Relaxed structures: Li3NbO4

In Li3NbO4, every Nb atom was replaced by V or Sb. Each began in the structure of Li3NbO4, and the atoms and the lattice relaxed within its symmetry.

Li3NbO4 (C2/m), relaxed in AM05 (Quantum ESPRESSO):
{"group": "C2/m", "cell": {"a": 9.864, "b": 3.043, "c": 5.114, "beta": 102.7}, "sites": [["Li", "2a", 0, 0, 0], ["Li", "4i", 0.2479, 0, 0.7865], ["Nb", "2d", 0, 0.5, 0.5], ["O", "4i", 0.1119, 0, 0.3916], ["O", "4i", 0.1196, 0.5, 0.8547]]}

Li3NbO4 (C2/m), relaxed in optPBE-vdW (VASP):
{"group": "C2/m", "cell": {"a": 9.898, "b": 3.068, "c": 5.136, "beta": 102.55}, "sites": [["Li", "2a", 0, 0, 0], ["Li", "4i", 0.2492, 0, 0.7869], ["Nb", "2d", 0, 0.5, 0.5], ["O", "4i", 0.1127, 0, 0.3898], ["O", "4i", 0.1199, 0.5, 0.8549]]}

Li3NbO4 (C2/m), relaxed in r2SCAN (VASP):
{"group": "C2/m", "cell": {"a": 9.779, "b": 3.043, "c": 5.087, "beta": 102.38}, "sites": [["Li", "2a", 0, 0, 0], ["Li", "4i", 0.2497, 0, 0.7875], ["Nb", "2d", 0, 0.5, 0.5], ["O", "4i", 0.113, 0, 0.3897], ["O", "4i", 0.1198, 0.5, 0.8552]]}

Li3VO4 (C2/m), unstable to distortion according to a learned potential, relaxed in PBEsol (VASP):
{"group": "C2/m", "cell": {"a": 9.554, "b": 2.853, "c": 4.936, "beta": 102.67}, "sites": [["Li", "2a", 0, 0, 0], ["Li", "4i", 0.2482, 0.5, 0.2312], ["O", "4i", 0.1115, 0, 0.3912], ["O", "4i", 0.1159, 0.5, 0.8429], ["V", "2d", 0, 0.5, 0.5]]}

Li3VO4 (C2/m), unstable to distortion according to a learned potential, relaxed in r2SCAN (VASP):
{"group": "C2/m", "cell": {"a": 9.558, "b": 2.861, "c": 4.928, "beta": 102.7}, "sites": [["Li", "2a", 0, 0, 0], ["Li", "4i", 0.248, 0.5, 0.2307], ["O", "4i", 0.1114, 0, 0.3907], ["O", "4i", 0.1161, 0.5, 0.8428], ["V", "2d", 0, 0.5, 0.5]]}

Li3SbO4 (C2/m), relaxed in AM05 (Quantum ESPRESSO):
{"group": "C2/m", "cell": {"a": 10.01, "b": 3.066, "c": 5.169, "beta": 103.55}, "sites": [["Li", "2a", 0, 0, 0], ["Li", "4i", 0.2463, 0, 0.7917], ["O", "4i", 0.1131, 0, 0.3911], ["O", "4i", 0.1207, 0.5, 0.8549], ["Sb", "2d", 0, 0.5, 0.5]]}

Li3SbO4 (C2/m), relaxed in optPBE-vdW (VASP):
{"group": "C2/m", "cell": {"a": 10.016, "b": 3.088, "c": 5.186, "beta": 103.2}, "sites": [["Li", "2a", 0, 0, 0], ["Li", "4i", 0.2475, 0, 0.7916], ["O", "4i", 0.114, 0, 0.3895], ["O", "4i", 0.121, 0.5, 0.8555], ["Sb", "2d", 0, 0.5, 0.5]]}

Li3SbO4 (C2/m), relaxed in r2SCAN (VASP):
{"group": "C2/m", "cell": {"a": 9.87, "b": 3.041, "c": 5.117, "beta": 103.07}, "sites": [["Li", "2a", 0, 0, 0], ["Li", "4i", 0.2481, 0, 0.7913], ["O", "4i", 0.1135, 0, 0.3906], ["O", "4i", 0.1203, 0.5, 0.8547], ["Sb", "2d", 0, 0.5, 0.5]]}

Li3VO4 (C2/m), held on the lattice of Li3NbO4, relaxed in PBEsol (VASP):
{"group": "C2/m", "cell": {"a": 9.773, "b": 3.033, "c": 5.087, "beta": 102.32}, "sites": [["Li", "2a", 0, 0, 0], ["Li", "4i", 0.2441, 0, 0.7613], ["O", "4i", 0.1068, 0, 0.3934], ["O", "4i", 0.1141, 0.5, 0.8313], ["V", "2d", 0, 0.5, 0.5]]}

Li3VO4 (C2/m), held on the lattice of Li3NbO4, relaxed in r2SCAN (VASP):
{"group": "C2/m", "cell": {"a": 9.778, "b": 3.043, "c": 5.088, "beta": 102.37}, "sites": [["Li", "2a", 0, 0, 0], ["Li", "4i", 0.244, 0, 0.7621], ["O", "4i", 0.1068, 0, 0.3933], ["O", "4i", 0.1142, 0.5, 0.8312], ["V", "2d", 0, 0.5, 0.5]]}
